Relaxed structures: CaMn6As4

One point defect at a time was put into CaMn6As4: Mn vacancy (11-fold site); Ca-on-As antisite (9-fold site). The perfect cell has 33 atoms. Its lattice was held, and the atoms relaxed.

CaMn6As4 (P-6m2), spin-polarized, not the ground state, relaxed in r2SCAN:
{"group": "P-6m2", "cell": {"a": 7.358, "c": 3.819}, "sites": [["As", "1c", "1/3", "2/3", 0], ["As", "3k", 0.3599, 0.1799, 0.5], ["Ca", "1a", 0, 0, 0], ["Mn", "3j", 0.538, 0.0761, 0], ["Mn", "3k", 0.207, 0.414, 0.5]]}

CaMn6As4 (P-6m2), spin-polarized, not the ground state, relaxed in PBEsol:
{"group": "P-6m2", "cell": {"a": 7.059, "c": 3.565}, "sites": [["As", "1c", "1/3", "2/3", 0], ["As", "3k", 0.3691, 0.1845, 0.5], ["Ca", "1a", 0, 0, 0], ["Mn", "3j", 0.5334, 0.0667, 0], ["Mn", "3k", 0.2067, 0.4133, 0.5]]}

A neutral Mn vacancy (11-fold site) in CaMn6As4 (P-6m2), 33-atom cell, spin-polarized, not the ground state, relaxed in r2SCAN:
32
Lattice="3.6792 -6.3726 -3.8189 -7.3585 0 -3.8189 3.6792 6.3726 -3.8189" pbc="T T T"
Mn -2.27 2.946 -7.66
Mn 1.404 -3.354 -7.619
Ca 0.003 -0.013 -7.627
Mn 3.672 0.493 -7.616
As 0.003 4.206 -7.637
As -5.368 1.127 -5.761
As -3.659 4.079 -5.753
Mn 1.388 5.056 -5.756
As -1.682 -5.243 -5.704
As 1.668 -5.224 -5.741
Mn -3.666 -3.754 -5.748
Mn 3.679 -3.744 -5.736
As 0.02 -2.287 -5.695
Mn -5.077 -1.318 -5.718
Mn -2.276 -1.314 -5.721
Mn 2.283 -1.317 -5.739
Mn 5.097 -1.321 -5.709
As 5.387 1.138 -5.728
As -2 1.168 -5.715
As 1.988 1.155 -5.722
Mn -0.005 2.643 -5.7
As 3.672 4.074 -5.735
Mn -1.392 5.052 -5.728
Mn -1.391 -3.445 -3.837
Mn 1.413 -3.431 -3.818
As 3.676 -2.122 -3.819
Ca -7.345 0.004 -3.829
Ca -0.004 0.002 -3.819
Mn -3.752 0.461 -3.838
Mn 3.678 0.492 -3.82
Mn 2.288 2.927 -3.801
As 0.038 4.267 -3.82

A neutral Mn vacancy (11-fold site) in CaMn6As4 (P-6m2), 33-atom cell, spin-polarized, not the ground state, relaxed in PBEsol:
32
Lattice="3.5296 -6.1135 -3.5651 -7.0593 0 -3.5651 3.5296 6.1135 -3.5651" pbc="T T T"
Mn 1.388 -3.209 -7.142
As -3.295 -2.173 -7.13
As 3.499 -2.007 -7.14
Ca -0.006 -0.012 -7.115
Mn -3.519 0.36 -7.126
Mn 3.507 0.426 -7.143
Mn -2.145 2.863 -7.118
As -0.042 4.087 -7.121
Mn -4.838 -1.292 -5.455
As -1.587 -4.97 -5.366
As 1.537 -4.965 -5.374
Mn 3.505 -3.598 -5.422
As 0.011 -2.269 -5.355
Mn 4.861 -1.241 -5.405
As 3.536 3.853 -5.359
Mn 1.34 4.854 -5.36
Mn -3.554 -3.589 -5.29
Mn -2.191 -1.237 -5.273
As -5.089 1.125 -5.34
As 1.961 1.124 -5.337
As 5.098 1.132 -5.348
As -1.991 1.151 -5.321
Mn -0.004 2.526 -5.335
As -3.549 3.859 -5.329
Mn -1.361 4.861 -5.348
Mn 2.229 -1.278 -5.241
Mn -1.416 -3.26 -3.568
Mn 1.458 -3.245 -3.57
Ca 0.003 -0.002 -3.565
Mn -3.587 0.402 -3.553
Mn 2.115 2.856 -3.562
Ca 0.007 0.012 -0.015

A neutral Ca-on-As antisite (9-fold site) in CaMn6As4 (P-6m2), 33-atom cell, spin-polarized, not the ground state, relaxed in r2SCAN:
{"group": "R32", "cell": {"a": 12.745, "c": 11.457}, "sites": [["As", "6c", 0, 0, 0.3405], ["As", "9e", 0, 0.4842, 0.5], ["As", "18f", 0.001, 0.4878, 0.8359], ["Ca", "3a", 0, 0, 0], ["Ca", "9d", 0, 0.6749, 0], ["Mn", "9d", 0, 0.2195, 0], ["Mn", "9e", 0, 0.8705, 0.5], ["Mn", "18f", 0.0016, 0.8711, 0.8161], ["Mn", "18f", 0.0031, 0.2037, 0.3378]]}

A neutral Ca-on-As antisite (9-fold site) in CaMn6As4 (P-6m2), 33-atom cell, spin-polarized, not the ground state, relaxed in PBEsol:
{"group": "R32", "cell": {"a": 12.227, "c": 10.695}, "sites": [["As", "6c", 0, 0, 0.1543], ["As", "9d", 0, 0.4807, 0], ["As", "18f", 0.0014, 0.4846, 0.3367], ["Ca", "3b", 0, 0, 0.5], ["Ca", "9e", 0, 0.6744, 0.5], ["Mn", "9d", 0, 0.869, 0], ["Mn", "9e", 0, 0.2138, 0.5], ["Mn", "18f", 0.0006, 0.2032, 0.1614], ["Mn", "18f", 0.0011, 0.8727, 0.3141]]}
